Crystal record: Eu5Ni6Pb4Sn14 (F-43m)

The starting structure is that of Ho5Rh6Sn18 (F-43m), with Ho replaced by Eu, Rh replaced by Ni, and the Sn on one of its sites replaced by Pb.

Method
VASP relaxed the atoms and the lattice in PBE+U, with PBE PAW potentials (Ni_pv, Sn_d, Eu, Pb_d), a 520 eV cutoff, Gaussian smearing of 0.1 eV, U = 6 eV on Eu f and 3×3×3 k-points along the computed cell's own vectors. The spins are collinear and spin–orbit coupling is left out, so no moment has an orbital part. An atom's moment is the part within a sphere round it, so the atoms' moments needn't add up to the cell's. In a test, a search of spin orders like the one below ended with antiparallel spins for three in four known antiferromagnets, and with parallel ones for seven in eight ferromagnets.

Computing times, on virtual CPUs of a shared server
Method | k-points | Work | Runs | Total CPU time
PBE+U (VASP) | 3×3×3 | 1 cell of 29 atoms, relaxed | 9 | 77 h
A total includes any relaxation, mostly from another method's geometry, and further runs for band edges, spin states, other properties or references, whose cells and meshes can differ.

The PBE+U formation energy is against the pure elements, each relaxed by the same method, and has no fitted corrections. In a test on known compounds, such values lay typically 0.05 eV per atom from measured enthalpies, and over 0.18 in one case of ten. It doesn't show whether the crystal is stable against other compounds.

Structure
The crystal is cubic, F-43m (No. 216), with a = 14.225 Å. These and the sites are of the conventional cell, and the computed one has 29 atoms.

Element | Site | Position | Spin moment in PBE+U (μB)
Ni | 24f | 0, 0, 0.2351 | −0.02
Sn | 4d | 1/4, 1/4, 3/4 | −0.01
Sn | 48h | 0.0048, 0.1714, 0.1714 | 0.00
Sn | 4c | 1/4, 1/4, 1/4 | 0.01
Eu | 4a | 0, 0, 0 | 6.73
Eu | 16e | 0.1188, 0.1188, 0.3812 | 6.73
Pb | 16e | 0.1205, 0.1205, 0.6205 | 0.00

Results
Net spin moment of the 29-atom cell: PBE+U gives 35.58 μB
Formation energy: PBE+U gives −0.259 eV/atom
Volume: PBE+U gives 24.81 Å³ per atom

In PBE+U the state given has parallel spins, and no gap or one of under 0.1 eV. Its spins started with sizes of 1.5 μB on Ni and 7 μB on Eu. The crystal was first relaxed from a start with the spin of Eu opposed to those of the 3d metals, and two other patterns of signs were then tried at that geometry. The first state is the one given. The nearest other had antiparallel spins that don't cancel, with a net moment of 7.20 μB for this cell, and lay within 1 meV per atom of Eu of it, above or below. So small a difference leaves the true order open. The relaxation kept the symmetry of the atoms and their starting spins. Any distortions of under 0.02 Å were then averaged out.